Relaxed structures: YGe3

Biaxial strain was applied to YGe3 in the (010) plane. Positive strain is tensile. The atoms and the rest of the lattice relaxed, so that the only stress is the imposed one.

YGe3 (Cmcm), relaxed in PBEsol (our DFT code):
{"group": "Cmcm", "cell": {"a": 3.99, "b": 20.711, "c": 3.876}, "sites": [["Ge", "4c", 0, 0.1909, 0.25], ["Ge", "4c", 0, 0.3107, 0.25], ["Ge", "4c", 0, 0.4607, 0.75], ["Y", "4c", 0, 0.0823, 0.75]]}

YGe3 (Cmcm), relaxed in rev-vdW-DF2 (CP2K):
{"group": "Cmcm", "cell": {"a": 4.092, "b": 20.954, "c": 3.968}, "sites": [["Ge", "4c", 0, 0.1906, 0.75], ["Ge", "4c", 0, 0.3112, 0.75], ["Ge", "4c", 0, 0.4593, 0.25], ["Y", "4c", 0, 0.0817, 0.25]]}

YGe3 (Cmcm), +0.8% biaxial strain in the (010) plane, relaxed in PBEsol (our DFT code):
{"group": "Cmcm", "cell": {"a": 4.022, "b": 20.602, "c": 3.907}, "sites": [["Ge", "4c", 0, 0.1907, 0.25], ["Ge", "4c", 0, 0.311, 0.25], ["Ge", "4c", 0, 0.4603, 0.75], ["Y", "4c", 0, 0.0819, 0.75]]}

YGe3 (Cmcm), +0.8% biaxial strain in the (010) plane, relaxed in r2SCAN (our DFT code):
{"group": "Cmcm", "cell": {"a": 4.055, "b": 21.009, "c": 3.927}, "sites": [["Ge", "4c", 0, 0.1923, 0.25], ["Ge", "4c", 0, 0.3099, 0.25], ["Ge", "4c", 0, 0.4621, 0.75], ["Y", "4c", 0, 0.0837, 0.75]]}

YGe3 (Cmcm), +1.6% biaxial strain in the (010) plane, relaxed in PBEsol (our DFT code):
{"group": "Cmcm", "cell": {"a": 4.054, "b": 20.492, "c": 3.938}, "sites": [["Ge", "4c", 0, 0.1903, 0.75], ["Ge", "4c", 0, 0.3113, 0.75], ["Ge", "4c", 0, 0.46, 0.25], ["Y", "4c", 0, 0.0816, 0.25]]}

YGe3 (Cmcm), +1.6% biaxial strain in the (010) plane, relaxed in r2SCAN (our DFT code):
{"group": "Cmcm", "cell": {"a": 4.087, "b": 20.913, "c": 3.958}, "sites": [["Ge", "4c", 0, 0.1919, 0.25], ["Ge", "4c", 0, 0.3101, 0.25], ["Ge", "4c", 0, 0.4619, 0.75], ["Y", "4c", 0, 0.0835, 0.75]]}

YGe3 (Cmcm), +2.4% biaxial strain in the (010) plane, relaxed in PBEsol (our DFT code):
{"group": "Cmcm", "cell": {"a": 4.086, "b": 20.378, "c": 3.969}, "sites": [["Ge", "4c", 0, 0.19, 0.25], ["Ge", "4c", 0, 0.3117, 0.25], ["Ge", "4c", 0, 0.4596, 0.75], ["Y", "4c", 0, 0.0812, 0.75]]}

YGe3 (Cmcm), +2.4% biaxial strain in the (010) plane, relaxed in r2SCAN (our DFT code):
{"group": "Cmcm", "cell": {"a": 4.119, "b": 20.815, "c": 3.989}, "sites": [["Ge", "4c", 0, 0.1917, 0.25], ["Ge", "4c", 0, 0.3104, 0.25], ["Ge", "4c", 0, 0.4616, 0.75], ["Y", "4c", 0, 0.0832, 0.75]]}

YGe3 (Cmcm), +2.4% biaxial strain in the (010) plane, relaxed in HSE06 (our DFT code):
{"group": "Cmcm", "cell": {"a": 4.11, "b": 20.692, "c": 3.99}, "sites": [["Ge", "4c", 0, 0.1909, 0.25], ["Ge", "4c", 0, 0.311, 0.25], ["Ge", "4c", 0, 0.4608, 0.75], ["Y", "4c", 0, 0.0822, 0.75]]}

YGe3 (Cmcm), +2.4% biaxial strain in the (010) plane, relaxed in HISS (our DFT code):
{"group": "Cmcm", "cell": {"a": 4.095, "b": 20.716, "c": 3.972}, "sites": [["Ge", "4c", 0, 0.1916, 0.25], ["Ge", "4c", 0, 0.3105, 0.25], ["Ge", "4c", 0, 0.4616, 0.75], ["Y", "4c", 0, 0.0827, 0.75]]}

YGe3 (Cmcm), +2.4% biaxial strain in the (010) plane, relaxed in rev-vdW-DF2 (CP2K):
{"group": "Cmcm", "cell": {"a": 4.191, "b": 20.621, "c": 4.063}, "sites": [["Ge", "4c", 0, 0.1897, 0.25], ["Ge", "4c", 0, 0.3124, 0.25], ["Ge", "4c", 0, 0.4581, 0.75], ["Y", "4c", 0, 0.0806, 0.75]]}

YGe3 (Cmcm), +2.4% biaxial strain in the (010) plane, other dimensions held, relaxed in PBEsol (our DFT code):
{"group": "Cmcm", "cell": {"a": 4.086, "b": 20.711, "c": 3.969}, "sites": [["Ge", "4c", 0, 0.1906, 0.25], ["Ge", "4c", 0, 0.311, 0.25], ["Ge", "4c", 0, 0.4603, 0.75], ["Y", "4c", 0, 0.082, 0.75]]}

YGe3 (Cmcm), +2.4% biaxial strain in the (010) plane, other dimensions held, relaxed in r2SCAN (our DFT code):
{"group": "Cmcm", "cell": {"a": 4.119, "b": 21.107, "c": 3.989}, "sites": [["Ge", "4c", 0, 0.1923, 0.25], ["Ge", "4c", 0, 0.3099, 0.25], ["Ge", "4c", 0, 0.4621, 0.75], ["Y", "4c", 0, 0.0839, 0.75]]}
